Relaxed structures: ZrVO4F

One point defect at a time was put into ZrVO4F: F vacancy; Zr-on-V antisite. The perfect cell has 28 atoms. Its lattice was held, and the atoms relaxed.

ZrVO4F (C2/m), relaxed in r2SCAN:
{"group": "C2/m", "cell": {"a": 9.01, "b": 6.787, "c": 6.507, "beta": 108.56}, "sites": [["F", "4i", 0.0165, 0, 0.8297], ["O", "4i", 0.0421, 0.5, 0.7643], ["O", "4i", 0.2481, 0.5, 0.5551], ["O", "8j", 0.2061, 0.3087, 0.1509], ["V", "4i", 0.1524, 0.5, 0.2899], ["Zr", "4i", 0.2148, 0, 0.1037]]}

A neutral F vacancy in ZrVO4F (C2/m), 28-atom cell, spin-polarized, relaxed in r2SCAN:
{"group": "C2/m", "cell": {"a": 13.263, "b": 6.787, "c": 9.01, "beta": 111.53}, "sites": [["F", "2d", 0, 0.5, 0.5], ["F", "4i", 0.0838, 0, 0.1018], ["O", "4i", 0.1201, 0, 0.657], ["O", "4i", 0.1271, 0.5, 0.153], ["O", "4i", 0.2141, 0, 0.9732], ["O", "4i", 0.2176, 0.5, 0.4798], ["O", "8j", 0.0742, 0.3124, 0.8564], ["O", "8j", 0.0791, 0.1893, 0.367], ["V", "4i", 0.1484, 0, 0.4897], ["V", "4i", 0.152, 0.5, 0.9805], ["Zr", "4i", 0.0489, 0, 0.8308], ["Zr", "4i", 0.0587, 0.5, 0.3129]]}

A neutral F vacancy in ZrVO4F (C2/m), 28-atom cell, spin-polarized, relaxed in PBEsol:
{"group": "C2/m", "cell": {"a": 13.202, "b": 6.778, "c": 8.993, "beta": 111.65}, "sites": [["F", "2d", 0, 0.5, 0.5], ["F", "4i", 0.0849, 0, 0.1007], ["O", "4i", 0.1179, 0, 0.656], ["O", "4i", 0.125, 0.5, 0.1506], ["O", "4i", 0.2138, 0, 0.9711], ["O", "4i", 0.2165, 0.5, 0.4767], ["O", "8j", 0.0755, 0.3117, 0.856], ["O", "8j", 0.0789, 0.1899, 0.3651], ["V", "4i", 0.1481, 0, 0.4895], ["V", "4i", 0.1518, 0.5, 0.9802], ["Zr", "4i", 0.0473, 0, 0.8295], ["Zr", "4i", 0.0578, 0.5, 0.3128]]}

A neutral F vacancy in ZrVO4F (C2/m), 28-atom cell, spin-polarized, relaxed in r2SCAN+rVV10:
{"group": "C2/m", "cell": {"a": 13.246, "b": 6.763, "c": 8.98, "beta": 111.69}, "sites": [["F", "2d", 0, 0.5, 0.5], ["F", "4i", 0.0843, 0, 0.1024], ["O", "4i", 0.1218, 0, 0.6589], ["O", "4i", 0.1295, 0.5, 0.1559], ["O", "4i", 0.2139, 0, 0.975], ["O", "4i", 0.2172, 0.5, 0.4827], ["O", "8j", 0.0738, 0.3122, 0.8575], ["O", "8j", 0.0786, 0.1894, 0.3676], ["V", "4i", 0.1492, 0, 0.4904], ["V", "4i", 0.1526, 0.5, 0.9816], ["Zr", "4i", 0.0485, 0, 0.8307], ["Zr", "4i", 0.0585, 0.5, 0.3129]]}

A neutral Zr-on-V antisite in ZrVO4F (C2/m), 28-atom cell, spin-polarized, relaxed in r2SCAN:
28
Lattice="0 -6.7869 0 -2.4319 -3.3935 -6.1698 9.0095 0 0.003" pbc="T T T"
Zr -0.748 -3.393 -5.628
Zr 3.834 -6.787 -5.511
O -0.888 -8.058 -5.305
O -0.888 -5.516 -5.305
O 3.508 -8.876 -5.178
O 3.508 -4.698 -5.178
F 5.983 -3.393 -5.155
F 1.624 -6.787 -4.995
O 5.727 -6.787 -4.671
O 1.147 -3.393 -4.665
V -1.64 -6.787 -4.394
V 2.773 -3.393 -4.371
O -1.172 -3.393 -3.701
O 3.454 -6.787 -3.405
O 7.701 -6.787 -2.759
O 3.107 -3.393 -2.675
Zr -0.704 -3.393 -1.886
V 3.746 -6.787 -1.776
O 1.229 -3.393 -1.639
O 5.383 -6.787 -1.475
F 0.469 -6.787 -1.114
F 4.991 -3.393 -1.023
O 3.004 -5.496 -0.896
O 3.004 -1.291 -0.896
O 7.396 -4.728 -0.794
O 7.396 -2.059 -0.794
Zr 7.242 -6.787 -0.632
Zr 2.89 -3.393 -0.518

A neutral Zr-on-V antisite in ZrVO4F (C2/m), 28-atom cell, spin-polarized, relaxed in PBEsol:
28
Lattice="0 -6.7782 0 -2.4301 -3.3891 -6.1373 8.9927 0 0.0071" pbc="T T T"
Zr -0.737 -3.389 -5.66
Zr 3.806 -6.778 -5.504
O -0.844 -8.057 -5.245
O -0.844 -5.499 -5.245
O 3.558 -8.865 -5.118
O 3.558 -4.692 -5.118
F 6.05 -3.389 -5.098
F 1.642 -6.778 -4.964
O 5.733 -6.778 -4.747
O 1.154 -3.389 -4.685
V -1.633 -6.778 -4.376
V 2.785 -3.389 -4.33
O -1.033 -3.389 -3.702
O 3.501 -6.778 -3.409
O 7.598 -6.778 -2.721
O 3.058 -3.389 -2.659
V 3.736 -6.778 -1.77
Zr -0.724 -3.389 -1.845
O 1.163 -3.389 -1.527
O 5.352 -6.778 -1.389
F 0.424 -6.778 -1.138
F 4.949 -3.389 -1.037
O 2.957 -5.488 -0.919
O 2.957 -1.29 -0.919
O 7.317 -4.733 -0.818
O 7.317 -2.045 -0.818
Zr 7.218 -6.778 -0.565
Zr 2.864 -3.389 -0.504

A neutral Zr-on-V antisite in ZrVO4F (C2/m), 28-atom cell, spin-polarized, relaxed in r2SCAN+rVV10:
28
Lattice="0 -6.7629 0 -2.4347 -3.3814 -6.1591 8.9803 0 0.0187" pbc="T T T"
Zr -0.765 -3.381 -5.609
Zr 3.817 -6.763 -5.491
O -0.909 -8.03 -5.302
O -0.909 -5.496 -5.302
O 3.466 -8.845 -5.181
O 3.466 -4.681 -5.181
F 5.934 -3.381 -5.13
F 1.6 -6.763 -4.973
O 5.686 -6.763 -4.607
O 1.116 -3.381 -4.62
V -1.648 -6.763 -4.379
V 2.747 -3.381 -4.354
O -1.223 -3.381 -3.688
O 3.408 -6.763 -3.392
O 7.701 -6.763 -2.737
O 3.126 -3.381 -2.667
Zr -0.688 -3.381 -1.895
V 3.734 -6.763 -1.77
O 1.248 -3.381 -1.661
O 5.376 -6.763 -1.502
F 0.476 -6.763 -1.113
F 4.988 -3.381 -1.015
O 3.007 -5.476 -0.876
O 3.007 -1.287 -0.876
O 7.398 -4.707 -0.766
O 7.398 -2.056 -0.766
Zr 7.215 -6.763 -0.622
Zr 2.888 -3.381 -0.51
